Relaxed structures: Hf2CN

The amount of Zr in strained Hf2CN was varied, by putting it in place of one Hf atom (next to 6 C) in cells of 32 and 8 atoms. In each cell the atoms and the lattice normal to the strained plane relaxed.

Hf2CN (R-3m), under -0.5% of biaxial strain in the (0001) plane ({111} on the underlying cubic axes), relaxed in PBEsol (VASP):
{"group": "R-3m", "cell": {"a": 3.206, "c": 31.589}, "sites": [["C", "6c", 0, 0, 0.3763], ["Hf", "3a", 0, 0, 0], ["Hf", "3b", 0, 0, 0.5], ["Hf", "6c", 0, 0, 0.2503], ["N", "6c", 0, 0, 0.1265]]}

Zr substituting for Hf (next to 6 C) in Hf2CN (R-3m), under -0.5% of biaxial strain in the (0001) plane ({111} on the underlying cubic axes), 6.25% Zr, relaxed in PBEsol (VASP):
{"group": "R-3m", "cell": {"a": 6.412, "c": 31.64}, "sites": [["C", "6c", 0, 0, 0.3763], ["C", "18h", 0.0018, 0.5009, 0.3766], ["Hf", "3b", 0, 0, 0.5], ["Hf", "6c", 0, 0, 0.2501], ["Hf", "9d", 0, 0.5, 0.5], ["Hf", "9e", 0, 0.5, 0], ["Hf", "18h", 0.0001, 0.5, 0.2502], ["N", "6c", 0, 0, 0.1265], ["N", "18h", 0.0003, 0.5001, 0.1266], ["Zr", "3a", 0, 0, 0]]}

Zr substituting for Hf (next to 6 C) in Hf2CN (R-3m), under -0.5% of biaxial strain in the (0001) plane ({111} on the underlying cubic axes), 25% Zr, relaxed in PBEsol (VASP):
8
Lattice="-3.2058 0 0 -1.6029 2.7763 0 0 -1.8509 -10.5986" pbc="T T T"
C -1.603 -0.925 -9.201
Hf -3.206 0 -7.947
N -1.603 0.925 -6.567
Hf -1.603 -0.925 -5.299
N -3.206 0 -4.032
Hf -1.603 0.925 -2.652
C -3.206 1.851 -1.398
Zr 0 0 0
